Relaxed structures: CeRhIn5

In CeRhIn5, one Rh atom in 4 was replaced by Co, Ru or Au. All runs used one cell of 28 atoms, in which the atoms and the lattice relaxed.

CeRhIn5 (P4/mmm), spin-polarized, relaxed in PBEsol (VASP):
{"group": "P4/mmm", "cell": {"a": 4.63, "c": 7.432}, "sites": [["Ce", "1a", 0, 0, 0], ["In", "1c", 0.5, 0.5, 0], ["In", "4i", 0, 0.5, 0.3022], ["Rh", "1b", 0, 0, 0.5]]}

Co substituting for Rh in CeRhIn5 (P4/mmm), 1 in 4, spin-polarized, relaxed in PBEsol (VASP):
{"group": "I4/mmm", "cell": {"a": 9.221, "c": 14.859}, "sites": [["Ce", "4d", 0, 0.5, 0.25], ["Ce", "4e", 0, 0, 0.2503], ["Co", "2a", 0, 0, 0], ["In", "8f", 0.25, 0.25, 0.25], ["In", "16n", 0, 0.2458, 0.0974], ["In", "16n", 0, 0.2503, 0.401], ["Rh", "2b", 0, 0, 0.5], ["Rh", "4c", 0, 0.5, 0]]}

Ru substituting for Rh in CeRhIn5 (P4/mmm), 1 in 4, spin-polarized, relaxed in PBEsol (VASP):
{"group": "I4/mmm", "cell": {"a": 9.259, "c": 14.873}, "sites": [["Ce", "4d", 0, 0.5, 0.25], ["Ce", "4e", 0, 0, 0.2497], ["In", "8f", 0.25, 0.25, 0.25], ["In", "16n", 0, 0.2494, 0.0985], ["In", "16n", 0, 0.2503, 0.4012], ["Rh", "2b", 0, 0, 0.5], ["Rh", "4c", 0, 0.5, 0], ["Ru", "2a", 0, 0, 0]]}

Au substituting for Rh in CeRhIn5 (P4/mmm), 1 in 4, spin-polarized, relaxed in PBEsol (VASP):
{"group": "I4/mmm", "cell": {"a": 9.319, "c": 14.863}, "sites": [["Au", "2a", 0, 0, 0], ["Ce", "4d", 0, 0.5, 0.25], ["Ce", "4e", 0, 0, 0.2482], ["In", "8f", 0.25, 0.25, 0.25], ["In", "16n", 0, 0.2485, 0.4008], ["In", "16n", 0, 0.2568, 0.101], ["Rh", "2b", 0, 0, 0.5], ["Rh", "4c", 0, 0.5, 0]]}
